Relaxed structures: V6PtPd

Biaxial strain was applied to V6PtPd in the (001) plane. Positive strain is tensile. The atoms and the rest of the lattice relaxed, so that the only stress is the imposed one.

V6PtPd (P4/mmm), -1% biaxial strain in the (001) plane, relaxed in PBE (VASP):
{"group": "P4/mmm", "cell": {"a": 4.117, "c": 6.531}, "sites": [["Pd", "1b", 0, 0, 0.5], ["Pt", "1a", 0, 0, 0], ["V", "1c", 0.5, 0.5, 0], ["V", "1d", 0.5, 0.5, 0.5], ["V", "4i", 0, 0.5, 0.2496]]}

V6PtPd (P4/mmm), -0.5% biaxial strain in the (001) plane, relaxed in PBE (VASP):
{"group": "P4/mmm", "cell": {"a": 4.138, "c": 6.482}, "sites": [["Pd", "1b", 0, 0, 0.5], ["Pt", "1a", 0, 0, 0], ["V", "1c", 0.5, 0.5, 0], ["V", "1d", 0.5, 0.5, 0.5], ["V", "4i", 0, 0.5, 0.2497]]}

V6PtPd (P4/mmm), +0.5% biaxial strain in the (001) plane, relaxed in PBE (VASP):
{"group": "P4/mmm", "cell": {"a": 4.179, "c": 6.387}, "sites": [["Pd", "1b", 0, 0, 0.5], ["Pt", "1a", 0, 0, 0], ["V", "1c", 0.5, 0.5, 0], ["V", "1d", 0.5, 0.5, 0.5], ["V", "4i", 0, 0.5, 0.25]]}

V6PtPd (P4/mmm), +1% biaxial strain in the (001) plane, relaxed in PBE (VASP):
{"group": "P4/mmm", "cell": {"a": 4.2, "c": 6.342}, "sites": [["Pd", "1b", 0, 0, 0.5], ["Pt", "1a", 0, 0, 0], ["V", "1c", 0.5, 0.5, 0], ["V", "1d", 0.5, 0.5, 0.5], ["V", "4i", 0, 0.5, 0.2501]]}

V6PtPd (P4/mmm), +1% biaxial strain in the (001) plane, other dimensions held, relaxed in PBE (VASP):
{"group": "P4/mmm", "cell": {"a": 4.2, "c": 6.433}, "sites": [["Pd", "1b", 0, 0, 0.5], ["Pt", "1a", 0, 0, 0], ["V", "1c", 0.5, 0.5, 0], ["V", "1d", 0.5, 0.5, 0.5], ["V", "4i", 0, 0.5, 0.2497]]}
